Relaxed structures: Ca4PSbO

Biaxial strain was applied to Ca4PSbO in the (001) plane. Positive strain is tensile. Indices refer to the conventional cell of the ordered crystal (I4mm). The atoms and the rest of the lattice relaxed, so that the only stress is the imposed one.

Ca4PSbO (I4mm), -0.8% biaxial strain in the (001) plane, relaxed in PBEsol (Quantum ESPRESSO):
{"group": "I4mm", "cell": {"a": 4.49, "c": 15.944}, "sites": [["Ca", "2a", 0, 0, 0.3363], ["Ca", "2a", 0, 0, 0.6878], ["Ca", "4b", 0, 0.5, 0.494], ["O", "2a", 0, 0, 0.4804], ["P", "2a", 0, 0, 0.8675], ["Sb", "2a", 0, 0, 0.1401]]}

Ca4PSbO (I4mm), +0.8% biaxial strain in the (001) plane, relaxed in PBEsol (Quantum ESPRESSO):
{"group": "I4mm", "cell": {"a": 4.563, "c": 15.794}, "sites": [["Ca", "2a", 0, 0, 0.3365], ["Ca", "2a", 0, 0, 0.6863], ["Ca", "4b", 0, 0.5, 0.4939], ["O", "2a", 0, 0, 0.4819], ["P", "2a", 0, 0, 0.8678], ["Sb", "2a", 0, 0, 0.1398]]}

Ca4PSbO (I4mm), +1.6% biaxial strain in the (001) plane, relaxed in PBEsol (Quantum ESPRESSO):
{"group": "I4mm", "cell": {"a": 4.599, "c": 15.72}, "sites": [["Ca", "2a", 0, 0, 0.3365], ["Ca", "2a", 0, 0, 0.6856], ["Ca", "4b", 0, 0.5, 0.4938], ["O", "2a", 0, 0, 0.4827], ["P", "2a", 0, 0, 0.8679], ["Sb", "2a", 0, 0, 0.1396]]}

Ca4PSbO (I4mm), +1.6% biaxial strain in the (001) plane, other dimensions held, relaxed in PBEsol (Quantum ESPRESSO):
{"group": "I4mm", "cell": {"a": 4.599, "c": 15.871}, "sites": [["Ca", "2a", 0, 0, 0.3367], ["Ca", "2a", 0, 0, 0.6869], ["Ca", "4b", 0, 0.5, 0.4937], ["O", "2a", 0, 0, 0.4813], ["P", "2a", 0, 0, 0.8681], ["Sb", "2a", 0, 0, 0.1397]]}
